Computed properties of LuTaO4 (Immm)

This crystal was modelled from AlTaO4 (C2/m) by relaxing it anew from a structure of space group Cmmm, then replacing Al by Lu, then rearranging the Lu and Ta atoms into a pattern of space group Immm.

We optimised the atoms and lattice with plane-wave r2SCAN in VASP, keeping the symmetry. For comparison we relaxed it with PBEsol (VASP) and the machine-learned potential MACE-MPA-0+D3(BJ).

Computing times, on virtual CPUs of a shared server
Method | k-points | One run
r2SCAN (VASP) | 3×3×3 | 4.4 min on 8 CPUs
PBEsol (VASP) | 3×3×3 | 6.2 min on 2 CPUs
MACE-MPA-0+D3(BJ) | n/a | 1 s on 1 CPU
One run is the wall time to compute the 24-atom cell from scratch, at fixed geometry with those k-points, plus any analysis of its bands, orbitals and charges, which differs between methods.

Band gap (eV): r2SCAN gives 3.49, PBEsol gives 2.99
Formation energy (eV/atom): r2SCAN gives −3.472, PBEsol gives −3.240, MACE-MPA-0+D3(BJ) gives −3.448
Volume per atom (Å³): r2SCAN gives 12.87, PBEsol gives 12.75, MACE-MPA-0+D3(BJ) gives 12.79
Bulk modulus (GPa): MACE-MPA-0+D3(BJ) gives 192

In r2SCAN the gap is indirect; the valence edge is mainly O p and Lu f; the conduction edge is mainly Ta d.

A sample of this composition has been made, with a cell that fits P2/c (Dias et al., 2016).

At 0 K, MACE-MPA-0+D3(BJ) finds no imaginary vibration at the zone centre. In r2SCAN another ordering, of space group P-421m, lies 23 meV/atom lower.

The crystal is orthorhombic, Immm (No. 71), with a = 6.867 Å, b = 6.919 Å, c = 13.001 Å. Its sites are O 4g (0, 0.282, 0), 8l (0, 0.314, 0.2674), 4h (1/2, 0.194, 0), 8m (0.188, 0, 0.3875), 8m (0.204, 0, 0.1135); Lu 4j (0, 1/2, 0.1242), 4i (0, 0, 0.2535); Ta 4j (1/2, 0, 0.1244), 2a (0, 0, 0), 2c (0, 0, 1/2).